Relaxed structures: NbN

Superlattices of NbN and NbC were built with (0001) interfaces. Each has n planes of N and then n of C, and n was varied. Each stands free: its atoms and lattice relaxed, so the two kinds of layer share one in-plane lattice. The two pure crystals are given unstrained, in the same structure.

NbN (P-6m2), relaxed in WC (GPAW):
{"group": "P-6m2", "cell": {"a": 2.933, "c": 2.854}, "sites": [["N", "1a", 0, 0, 0], ["Nb", "1d", "1/3", "2/3", 0.5]]}

Nb2CN (P-6m2), 1 + 1 superlattice, relaxed in r2SCAN (VASP):
{"group": "P-6m2", "cell": {"a": 3.004, "c": 5.721}, "sites": [["C", "1e", "2/3", "1/3", 0], ["N", "1f", "2/3", "1/3", 0.5], ["Nb", "2h", "1/3", "2/3", 0.2474]]}

Nb2CN (P-6m2), 1 + 1 superlattice, relaxed in PBE (VASP):
{"group": "P-6m2", "cell": {"a": 3.007, "c": 5.734}, "sites": [["C", "1e", "2/3", "1/3", 0], ["N", "1f", "2/3", "1/3", 0.5], ["Nb", "2h", "1/3", "2/3", 0.2478]]}

Nb2CN (P-6m2), 1 + 1 superlattice, relaxed in WC (GPAW):
{"group": "P-6m2", "cell": {"a": 2.98, "c": 5.689}, "sites": [["C", "1e", "2/3", "1/3", 0], ["N", "1f", "2/3", "1/3", 0.5], ["Nb", "2h", "1/3", "2/3", 0.2484]]}

Nb2CN (P-6m2), 2 + 2 superlattice, relaxed in r2SCAN (VASP):
{"group": "P-6m2", "cell": {"a": 3.004, "c": 11.454}, "sites": [["C", "2i", "2/3", "1/3", 0.1282], ["N", "2i", "2/3", "1/3", 0.3787], ["Nb", "1c", "1/3", "2/3", 0], ["Nb", "1d", "1/3", "2/3", 0.5], ["Nb", "2h", "1/3", "2/3", 0.249]]}

Nb2CN (P-6m2), 2 + 2 superlattice, relaxed in PBE (VASP):
{"group": "P-6m2", "cell": {"a": 3.008, "c": 11.48}, "sites": [["C", "2i", "2/3", "1/3", 0.1281], ["N", "2i", "2/3", "1/3", 0.3787], ["Nb", "1c", "1/3", "2/3", 0], ["Nb", "1d", "1/3", "2/3", 0.5], ["Nb", "2h", "1/3", "2/3", 0.2491]]}

Nb2CN (P-6m2), 3 + 3 superlattice, relaxed in r2SCAN (VASP):
{"group": "P-6m2", "cell": {"a": 3.004, "c": 17.193}, "sites": [["C", "1e", "2/3", "1/3", 0], ["C", "2i", "2/3", "1/3", 0.1696], ["N", "1f", "2/3", "1/3", 0.5], ["N", "2i", "2/3", "1/3", 0.3365], ["Nb", "2h", "1/3", "2/3", 0.0834], ["Nb", "2h", "1/3", "2/3", 0.2494], ["Nb", "2h", "1/3", "2/3", 0.4169]]}

Nb2CN (P-6m2), 3 + 3 superlattice, relaxed in PBE (VASP):
{"group": "P-6m2", "cell": {"a": 3.008, "c": 17.231}, "sites": [["C", "1e", "2/3", "1/3", 0], ["C", "2i", "2/3", "1/3", 0.1695], ["N", "1f", "2/3", "1/3", 0.5], ["N", "2i", "2/3", "1/3", 0.3365], ["Nb", "2h", "1/3", "2/3", 0.0834], ["Nb", "2h", "1/3", "2/3", 0.2495], ["Nb", "2h", "1/3", "2/3", 0.4169]]}

Nb2CN (P-6m2), 4 + 4 superlattice, relaxed in r2SCAN (VASP):
{"group": "P-6m2", "cell": {"a": 3.005, "c": 22.922}, "sites": [["C", "2i", "2/3", "1/3", 0.063], ["C", "2i", "2/3", "1/3", 0.1899], ["N", "2i", "2/3", "1/3", 0.3151], ["N", "2i", "2/3", "1/3", 0.438], ["Nb", "1c", "1/3", "2/3", 0], ["Nb", "1d", "1/3", "2/3", 0.5], ["Nb", "2h", "1/3", "2/3", 0.1252], ["Nb", "2h", "1/3", "2/3", 0.2497], ["Nb", "2h", "1/3", "2/3", 0.3752]]}

Nb2CN (P-6m2), 4 + 4 superlattice, relaxed in PBE (VASP):
{"group": "P-6m2", "cell": {"a": 3.008, "c": 22.978}, "sites": [["C", "2i", "2/3", "1/3", 0.063], ["C", "2i", "2/3", "1/3", 0.1899], ["N", "2i", "2/3", "1/3", 0.3151], ["N", "2i", "2/3", "1/3", 0.438], ["Nb", "1c", "1/3", "2/3", 0], ["Nb", "1d", "1/3", "2/3", 0.5], ["Nb", "2h", "1/3", "2/3", 0.1253], ["Nb", "2h", "1/3", "2/3", 0.2498], ["Nb", "2h", "1/3", "2/3", 0.3753]]}
